Relaxed structures: VWRu6

One point defect at a time was put into VWRu6: Ru vacancy (site 1 of 2); V-on-Ru antisite (site 1 of 2); W-on-Ru antisite (site 2 of 2). The perfect cell has 24 atoms. Its lattice was held, and the atoms relaxed.

VWRu6 (P-6m2), relaxed in PBEsol:
{"group": "P-6m2", "cell": {"a": 5.417, "c": 4.278}, "sites": [["Ru", "3j", 0.5017, 0.0033, 0], ["Ru", "3k", 0.3262, 0.1631, 0.5], ["V", "1a", 0, 0, 0], ["W", "1d", "1/3", "2/3", 0.5]]}

VWRu6 (P-6m2), relaxed in r2SCAN+SOC:
{"group": "P-6m2", "cell": {"a": 5.448, "c": 4.287}, "sites": [["Ru", "3j", 0.5013, 0.0026, 0], ["Ru", "3k", 0.3256, 0.1628, 0.5], ["V", "1a", 0, 0, 0], ["W", "1d", "1/3", "2/3", 0.5]]}

A neutral Ru vacancy (site 1 of 2) in VWRu6 (P-6m2), 24-atom cell, relaxed in r2SCAN:
23
Lattice="-2.723 -4.7164 4.2879 5.446 0 4.2879 -2.723 4.7164 4.2879" pbc="T T T"
Ru -1.349 0.779 2.144
Ru -0.039 -1.581 2.217
V 0.108 0.116 4.158
Ru 1.314 -2.339 4.319
Ru -2.715 0.006 4.328
Ru 2.688 0.007 4.256
Ru -1.385 2.385 4.32
V -2.77 4.565 4.418
Ru -1.374 -3.892 6.359
W -2.743 -1.588 6.441
Ru -0.048 -1.527 6.355
W 2.727 -1.546 6.422
Ru 1.325 0.779 6.423
W 0.028 3.128 6.432
Ru -1.33 0.759 6.466
Ru 1.36 -2.368 8.536
Ru -2.763 0.031 8.545
Ru -1.34 -2.321 8.572
V 0.181 -0.105 8.576
Ru 1.341 2.321 8.579
Ru -0.012 -1.537 10.729
Ru -1.322 0.772 10.685
Ru 1.299 0.805 10.797

A neutral Ru vacancy (site 1 of 2) in VWRu6 (P-6m2), 24-atom cell, relaxed in PBEsol:
23
Lattice="-2.7086 -4.6915 4.2778 5.4173 0 4.2778 -2.7086 4.6915 4.2778" pbc="T T T"
Ru -1.341 0.774 2.139
Ru -0.029 -1.574 2.202
V 0.081 0.096 4.168
Ru 1.312 -2.329 4.307
Ru -2.711 0.008 4.309
Ru 2.674 0.006 4.257
Ru -1.377 2.373 4.299
V -2.751 4.573 4.387
Ru -1.36 -3.879 6.353
W -2.714 -1.581 6.416
W 2.721 -1.551 6.417
Ru -0.028 -1.528 6.357
Ru -1.325 0.755 6.439
Ru 1.322 0.77 6.409
W 0.021 3.116 6.417
Ru 1.346 -2.348 8.525
Ru -2.744 0.028 8.527
Ru -1.333 -2.317 8.557
V 0.124 -0.071 8.556
Ru 1.34 2.312 8.554
Ru -0.006 -1.53 10.702
Ru -1.317 0.77 10.672
Ru 1.309 0.788 10.755

A neutral V-on-Ru antisite (site 1 of 2) in VWRu6 (P-6m2), 24-atom cell, relaxed in r2SCAN:
24
Lattice="-2.723 -4.7164 4.2879 5.446 0 4.2879 -2.723 4.7164 4.2879" pbc="T T T"
Ru -1.307 0.754 2.144
Ru 1.273 0.792 2.133
Ru -0.049 -1.498 2.155
Ru 1.331 -2.332 4.25
V -1.243 -2.427 4.288
Ru -2.654 -0.052 4.281
Ru 2.723 0.029 4.269
Ru -1.387 2.343 4.307
V 0.049 0.13 4.493
W 2.679 -1.56 6.332
Ru -0.035 -1.552 6.426
W -0.004 3.147 6.432
W -2.755 -1.54 6.532
Ru -1.357 0.772 6.46
Ru 1.355 0.782 6.459
V 2.635 4.609 8.371
Ru -1.348 -2.355 8.555
Ru 1.441 -2.392 8.583
Ru -2.761 0.013 8.614
V 0.068 -0.039 8.576
Ru 1.366 2.344 8.597
Ru 0 -1.564 10.692
Ru -1.347 0.789 10.691
Ru 1.326 0.806 10.726

A neutral V-on-Ru antisite (site 1 of 2) in VWRu6 (P-6m2), 24-atom cell, relaxed in PBEsol:
24
Lattice="-2.7086 -4.6915 4.2778 5.4173 0 4.2778 -2.7086 4.6915 4.2778" pbc="T T T"
Ru -1.314 0.759 2.139
Ru 1.288 0.788 2.12
Ru -0.039 -1.509 2.157
V -1.261 -2.4 4.278
Ru 1.33 -2.335 4.253
Ru -2.659 -0.031 4.273
Ru 2.705 0.025 4.264
Ru -1.378 2.337 4.292
V 0.044 0.119 4.395
W 2.676 -1.55 6.336
Ru -0.032 -1.54 6.404
Ru -1.343 0.765 6.439
Ru 1.339 0.777 6.436
W -0.003 3.13 6.417
W -2.737 -1.542 6.498
V 2.627 4.593 8.438
Ru -1.337 -2.348 8.535
Ru 1.406 -2.373 8.56
Ru -2.73 0.016 8.58
V 0.072 -0.042 8.556
Ru 1.365 2.332 8.576
Ru -0.003 -1.548 10.675
Ru -1.334 0.781 10.673
Ru 1.318 0.798 10.707

A neutral W-on-Ru antisite (site 2 of 2) in VWRu6 (P-6m2), 24-atom cell, relaxed in r2SCAN:
24
Lattice="-2.723 -4.7164 4.2879 5.446 0 4.2879 -2.723 4.7164 4.2879" pbc="T T T"
V 0.048 -0.041 0.243
Ru -0.003 -1.564 2.151
Ru 1.323 0.794 2.17
Ru -1.371 2.354 4.249
Ru -1.362 -2.375 4.272
Ru -2.724 0.011 4.327
V 0.001 -0.001 4.288
Ru 2.762 -0.011 4.253
W -2.706 -1.582 6.432
Ru -0.026 -1.543 6.406
Ru -1.357 0.793 6.446
Ru 1.353 0.785 6.425
Ru 4.081 0.779 6.418
W -0.041 3.078 6.386
W 2.76 -1.504 6.477
V 0.06 -0.021 8.333
Ru 1.353 -2.36 8.58
Ru -1.347 -2.35 8.592
Ru -2.726 0.008 8.572
Ru -1.333 2.33 8.611
Ru 1.368 2.355 8.576
Ru -0.042 -1.491 10.735
W -1.341 0.774 10.72
Ru 1.271 0.782 10.705

A neutral W-on-Ru antisite (site 2 of 2) in VWRu6 (P-6m2), 24-atom cell, relaxed in PBEsol:
24
Lattice="-2.7086 -4.6915 4.2778 5.4173 0 4.2778 -2.7086 4.6915 4.2778" pbc="T T T"
V 0.039 -0.038 0.207
Ru -0.001 -1.553 2.143
Ru 1.317 0.787 2.161
Ru 2.738 -0.004 4.25
Ru -1.366 2.34 4.244
Ru -1.35 -2.363 4.265
Ru -2.71 0.013 4.311
V -0.005 0.003 4.278
W -2.697 -1.571 6.417
Ru -0.023 -1.534 6.395
Ru -1.35 0.786 6.432
Ru 1.344 0.778 6.413
Ru 4.061 0.776 6.401
W -0.033 3.069 6.38
W 2.743 -1.506 6.453
V 0.052 -0.015 8.349
Ru -1.337 -2.341 8.568
Ru 1.345 -2.348 8.559
Ru -2.711 0.009 8.552
Ru -1.336 2.323 8.584
Ru 1.362 2.341 8.556
Ru -0.033 -1.497 10.708
W -1.33 0.768 10.694
Ru 1.28 0.777 10.681

A neutral W-on-Ru antisite (site 2 of 2) in VWRu6 (P-6m2), 24-atom cell, relaxed in r2SCAN+SOC:
24
Lattice="-2.7238 -4.7178 4.2865 5.4476 0 4.2865 -2.7238 4.7178 4.2865" pbc="T T T"
V 0.048 -0.039 0.239
Ru -0.003 -1.564 2.15
Ru 1.324 0.793 2.168
Ru -1.372 2.356 4.249
Ru -1.362 -2.373 4.272
Ru -2.726 0.01 4.324
V 0.002 -0.001 4.287
Ru 2.761 -0.011 4.253
W -2.707 -1.582 6.43
Ru -0.024 -1.543 6.405
Ru -1.357 0.792 6.443
Ru 1.353 0.784 6.423
Ru 4.083 0.78 6.417
W -0.04 3.079 6.388
W 2.761 -1.505 6.472
V 0.058 -0.022 8.334
Ru -1.35 -2.351 8.588
Ru 1.354 -2.361 8.578
Ru -2.726 0.007 8.569
Ru -1.334 2.332 8.606
Ru 1.368 2.356 8.573
Ru -0.041 -1.493 10.73
W -1.341 0.775 10.716
Ru 1.273 0.782 10.703
